Relaxed structures: Rb2SeCl6

In Rb2SeCl6, one Se atom in 4 was replaced by S or W. All runs used one cell of 36 atoms, in which the atoms and the lattice relaxed.

S substituting for Se in Rb2SeCl6 (Fm-3m), 1 in 4, relaxed in r2SCAN:
{"group": "Pm-3m", "cell": {"a": 10.047}, "sites": [["Cl", "6e", 0, 0, 0.2324], ["Cl", "6f", 0.2404, 0.5, 0.5], ["Cl", "12h", 0, 0.2592, 0.5], ["Rb", "8g", 0.2491, 0.2491, 0.2491], ["S", "1a", 0, 0, 0], ["Se", "3c", 0, 0.5, 0.5]]}

S substituting for Se in Rb2SeCl6 (Fm-3m), 1 in 4, relaxed in PBEsol:
{"group": "Pm-3m", "cell": {"a": 9.947}, "sites": [["Cl", "6e", 0, 0, 0.2326], ["Cl", "6f", 0.2414, 0.5, 0.5], ["Cl", "12h", 0, 0.2582, 0.5], ["Rb", "8g", 0.249, 0.249, 0.249], ["S", "1a", 0, 0, 0], ["Se", "3c", 0, 0.5, 0.5]]}

W substituting for Se in Rb2SeCl6 (Fm-3m), 1 in 4, spin-polarized, relaxed in r2SCAN:
{"group": "Pm-3m", "cell": {"a": 10.075}, "sites": [["Cl", "6e", 0, 0, 0.237], ["Cl", "6f", 0.24, 0.5, 0.5], ["Cl", "12h", 0, 0.26, 0.5], ["Rb", "8g", 0.25, 0.25, 0.25], ["Se", "3c", 0, 0.5, 0.5], ["W", "1a", 0, 0, 0]]}

W substituting for Se in Rb2SeCl6 (Fm-3m), 1 in 4, spin-polarized, relaxed in PBEsol:
{"group": "Pm-3m", "cell": {"a": 9.978}, "sites": [["Cl", "6e", 0, 0, 0.2376], ["Cl", "6f", 0.2409, 0.5, 0.5], ["Cl", "12h", 0, 0.2591, 0.5], ["Rb", "8g", 0.25, 0.25, 0.25], ["Se", "3c", 0, 0.5, 0.5], ["W", "1a", 0, 0, 0]]}
